Relaxed structures: TaWGe

In TaWGe, one Ta atom in 9 was replaced by Ti, V or Mo. All runs used one cell of 27 atoms, in which the atoms and the lattice relaxed.

TaWGe (P31m), relaxed in r2SCAN:
{"group": "P31m", "cell": {"a": 7.051, "c": 3.328}, "sites": [["Ge", "1a", 0, 0, 0.9998], ["Ge", "2b", "1/3", "2/3", 0.5002], ["Ta", "3c", 0, 0.3984, 0.0001], ["W", "3c", 0, 0.7373, 0.4998]]}

TaWGe (P31m), relaxed in PBEsol:
{"group": "P31m", "cell": {"a": 7.038, "c": 3.3}, "sites": [["Ge", "1a", 0, 0, 0.0002], ["Ge", "2b", "1/3", "2/3", 0.4998], ["Ta", "3c", 0, 0.6026, 0.9999], ["W", "3c", 0, 0.2632, 0.5002]]}

TaWGe (P31m), relaxed in HSE06:
{"group": "P31m", "cell": {"a": 7.037, "c": 3.327}, "sites": [["Ge", "1a", 0, 0, 0.9998], ["Ge", "2b", "1/3", "2/3", 0.5002], ["Ta", "3c", 0, 0.3985, 0.0001], ["W", "3c", 0, 0.7373, 0.4998]]}

Ti substituting for Ta in TaWGe (P31m), 1 in 9, relaxed in r2SCAN:
27
Lattice="7.056 0.0054 3.3203 -3.5235 6.1029 3.3207 -3.5327 -6.1079 3.3203" pbc="T T T"
Ge -0.003 0.005 0.003
W -0.935 -1.608 1.66
W 1.861 0.006 1.66
W -0.928 1.607 1.664
Ta -2.111 -3.681 3.322
Ta 1.404 -2.432 3.329
Ta -2.825 0.005 3.318
Ge -0.003 0.005 3.319
Ta 4.243 -0.012 3.322
Ta 1.408 2.449 3.318
Ta -2.119 3.67 3.313
W 2.602 -4.506 4.96
Ge 0.012 -4.058 5.003
Ge -3.55 -2.038 4.959
Ge 3.508 -2.039 5.003
W -0.946 -1.606 4.968
W -5.195 0.006 4.994
W 1.864 0.016 4.968
W -0.925 1.602 4.997
Ge -3.522 2.037 4.98
Ge 3.54 2.056 4.959
Ge -0.003 4.069 4.98
W 2.592 4.501 4.994
Ti 1.41 -2.443 6.641
Ta -2.81 0 6.642
Ge 0.023 -0.039 6.64
Ta 1.405 2.434 6.642

Ti substituting for Ta in TaWGe (P31m), 1 in 9, relaxed in PBEsol:
27
Lattice="7.0398 0.0049 3.293 -3.5159 6.0897 3.2935 -3.5241 -6.0942 3.293" pbc="T T T"
Ge -0.001 0.002 0.002
W -0.934 -1.607 1.646
W 1.859 0.006 1.646
W -0.927 1.605 1.649
Ta -2.112 -3.679 3.295
Ta 1.398 -2.421 3.303
Ta -2.811 0.008 3.291
Ge -0.003 0.005 3.291
Ta 4.242 -0.011 3.295
Ta 1.398 2.438 3.291
Ta -2.117 3.666 3.286
W 2.595 -4.495 4.92
Ge -3.543 -2.033 4.915
W -0.945 -1.605 4.927
W 1.862 0.016 4.927
Ge -3.514 2.033 4.941
Ge 3.532 2.052 4.915
Ge -0.004 4.06 4.941
Ge 0.013 -4.048 4.964
Ge 3.499 -2.035 4.964
W -5.18 0.006 4.951
W -0.924 1.6 4.956
W 2.585 4.489 4.951
Ti 1.402 -2.428 6.586
Ta -2.797 -0.001 6.588
Ge 0.023 -0.039 6.584
Ta 1.399 2.422 6.588

Ti substituting for Ta in TaWGe (P31m), 1 in 9, relaxed in HSE06:
27
Lattice="7.0447 0.0072 3.316 -3.5164 6.0905 3.3165 -3.5286 -6.0973 3.316" pbc="T T T"
Ge -0.003 0.005 0.002
W -0.934 -1.606 1.658
W 1.857 0.006 1.658
W -0.927 1.606 1.659
Ta -2.106 -3.673 3.317
Ta 1.401 -2.427 3.326
Ta -2.823 0.001 3.314
Ge -0.004 0.007 3.314
Ta 4.234 -0.013 3.317
Ta 1.411 2.445 3.314
Ta -2.115 3.663 3.307
W 2.595 -4.494 4.957
Ge 0.012 -4.05 4.997
Ge -3.544 -2.036 4.952
Ge 3.502 -2.035 4.997
W -0.943 -1.603 4.963
W -5.186 0.004 4.986
W 1.86 0.015 4.963
W -0.924 1.6 4.99
Ge -3.515 2.032 4.973
Ge 3.535 2.051 4.952
Ge -0.002 4.06 4.973
W 2.59 4.493 4.986
Ti 1.41 -2.442 6.632
Ta -2.807 0.001 6.633
Ge 0.021 -0.037 6.632
Ta 1.403 2.431 6.633

V substituting for Ta in TaWGe (P31m), 1 in 9, relaxed in r2SCAN:
27
Lattice="7.0392 -0.0042 3.3122 -3.5237 6.1031 3.3132 -3.516 -6.0982 3.3122" pbc="T T T"
W -0.931 1.613 1.641
W -0.932 -1.604 1.659
W 1.855 0.005 1.659
Ta -2.082 -3.689 3.32
Ta 1.404 -2.432 3.328
Ta -2.802 0.037 3.305
Ge -0.002 0.003 3.313
Ta 4.236 -0.042 3.32
Ta 1.369 2.445 3.305
Ta -2.12 3.672 3.296
Ge -3.522 6.099 3.311
Ge -3.543 -2.031 4.918
Ge 3.53 2.053 4.918
W 2.596 -4.496 4.975
Ge 0.03 -4.05 5.02
Ge 3.492 -2.052 5.02
W -0.926 -1.609 4.972
W -5.185 -0.005 4.962
W 1.857 -0.002 4.972
W -0.926 1.603 4.977
Ge -3.517 2.042 4.969
Ge -0.01 4.067 4.969
W 2.597 4.487 4.962
V 1.397 -2.419 6.628
Ta -2.809 0.002 6.625
Ge 0.011 -0.019 6.625
Ta 1.402 2.434 6.625

V substituting for Ta in TaWGe (P31m), 1 in 9, relaxed in PBEsol:
27
Lattice="7.027 -0.0053 3.2811 -3.5187 6.0946 3.2823 -3.5089 -6.0882 3.2811" pbc="T T T"
W -0.931 -1.606 1.645
W 1.856 0.003 1.645
W -0.931 1.613 1.624
Ta -2.076 -3.692 3.289
Ta 1.398 -2.421 3.3
Ta -2.79 0.039 3.274
Ge -0.003 0.005 3.282
Ta 4.236 -0.048 3.289
Ta 1.361 2.436 3.274
Ta -2.12 3.672 3.263
Ge -3.516 6.09 3.281
W 2.591 -4.487 4.928
Ge -3.538 -2.028 4.866
W -0.926 -1.608 4.925
W -5.172 -0.004 4.915
W 1.856 -0.002 4.925
W -0.926 1.605 4.931
Ge -3.509 2.04 4.922
Ge 3.525 2.05 4.866
Ge -0.012 4.059 4.922
W 2.589 4.477 4.915
Ge 0.033 -4.044 4.979
Ge 3.486 -2.05 4.979
V 1.386 -2.401 6.565
Ta -2.797 0.001 6.563
Ge 0.01 -0.017 6.564
Ta 1.397 2.423 6.563

V substituting for Ta in TaWGe (P31m), 1 in 9, relaxed in HSE06:
27
Lattice="7.0233 -0.0008 3.3134 -3.5125 6.0839 3.3138 -3.511 -6.0827 3.3134" pbc="T T T"
W -0.929 1.609 1.637
W -0.931 -1.597 1.66
W 1.849 0.008 1.66
Ta -2.083 -3.675 3.321
Ta 1.4 -2.425 3.326
Ta -2.796 0.035 3.305
Ge -0.001 0.002 3.316
Ta 4.224 -0.033 3.321
Ta 1.368 2.439 3.305
Ta -2.112 3.658 3.3
Ge -3.508 6.077 3.311
Ge -3.535 -2.026 4.921
Ge 3.522 2.048 4.921
W 2.587 -4.481 4.981
Ge 0.027 -4.038 5.02
Ge 3.483 -2.042 5.02
W -0.924 -1.605 4.976
W -5.174 -0.009 4.96
W 1.852 -0.003 4.976
W -0.923 1.598 4.978
Ge -3.51 2.034 4.97
Ge -0.006 4.057 4.97
W 2.594 4.476 4.96
V 1.404 -2.432 6.631
Ta -2.803 0.003 6.627
Ge 0.012 -0.02 6.627
Ta 1.399 2.429 6.627

Mo substituting for Ta in TaWGe (P31m), 1 in 9, relaxed in r2SCAN:
27
Lattice="7.0379 -0.0158 3.3177 -3.5328 6.1189 3.318 -3.5053 -6.1029 3.3177" pbc="T T T"
W -0.929 1.608 1.648
W -0.926 -1.604 1.663
W 1.852 0 1.663
Ta -2.092 -3.687 3.325
Ta 1.407 -2.437 3.331
Ta -2.79 0.041 3.312
Ge 0.002 -0.004 3.322
Ta 4.239 -0.032 3.325
Ta 1.359 2.437 3.312
Ta -2.127 3.684 3.305
Ge -3.529 6.113 3.315
Ge -3.522 -2.027 4.947
Ge 3.516 2.037 4.947
W 2.603 -4.509 4.99
Ge 0.023 -4.07 5.005
Ge 3.513 -2.055 5.005
W -0.916 -1.611 4.984
W -5.187 -0.001 4.965
W 1.853 -0.012 4.984
W -0.928 1.607 4.973
Ge -3.524 2.051 4.979
Ge -0.014 4.077 4.979
W 2.594 4.492 4.965
Mo 1.398 -2.421 6.64
Ta -2.806 0.006 6.634
Ge -0.003 0.004 6.634
Ta 1.397 2.433 6.634

Mo substituting for Ta in TaWGe (P31m), 1 in 9, relaxed in PBEsol:
27
Lattice="7.0258 -0.0161 3.2868 -3.5271 6.1091 3.2874 -3.499 -6.0926 3.2868" pbc="T T T"
W -0.925 -1.605 1.649
W 1.852 -0.001 1.649
W -0.929 1.609 1.631
Ta -2.087 -3.691 3.294
Ta 1.4 -2.425 3.303
Ta -2.778 0.041 3.281
Ge 0 -0.001 3.291
Ta 4.24 -0.038 3.294
Ta 1.354 2.427 3.281
Ta -2.128 3.686 3.271
Ge -3.523 6.102 3.285
W 2.597 -4.499 4.944
Ge -3.518 -2.024 4.897
W -0.917 -1.61 4.937
W -5.174 0.001 4.919
W 1.853 -0.011 4.937
W -0.929 1.609 4.929
Ge -3.516 2.049 4.932
Ge 3.511 2.034 4.897
Ge -0.016 4.069 4.932
W 2.586 4.482 4.919
Ge 0.025 -4.063 4.962
Ge 3.506 -2.053 4.962
Mo 1.39 -2.408 6.577
Ta -2.794 0.005 6.572
Ge -0.002 0.004 6.573
Ta 1.392 2.422 6.572

Mo substituting for Ta in TaWGe (P31m), 1 in 9, relaxed in HSE06:
27
Lattice="7.0197 -0.0166 3.3175 -3.5241 6.104 3.3174 -3.4955 -6.0875 3.3175" pbc="T T T"
W -0.926 1.604 1.647
W -0.924 -1.598 1.663
W 1.846 0.001 1.663
Ta -2.088 -3.675 3.325
Ta 1.405 -2.434 3.327
Ta -2.783 0.044 3.31
Ge 0.003 -0.005 3.322
Ta 4.227 -0.029 3.325
Ta 1.354 2.432 3.31
Ta -2.12 3.673 3.307
Ge -3.519 6.096 3.315
Ge -3.514 -2.021 4.945
Ge 3.507 2.033 4.945
W 2.598 -4.499 4.992
Ge 0.025 -4.058 5.006
Ge 3.502 -2.051 5.006
W -0.911 -1.607 4.985
W -5.175 -0.004 4.962
W 1.847 -0.015 4.985
W -0.925 1.602 4.971
Ge -3.518 2.045 4.979
Ge -0.012 4.069 4.979
W 2.591 4.48 4.962
Mo 1.396 -2.418 6.64
Ta -2.801 0.007 6.632
Ge -0.003 0.005 6.633
Ta 1.395 2.429 6.632
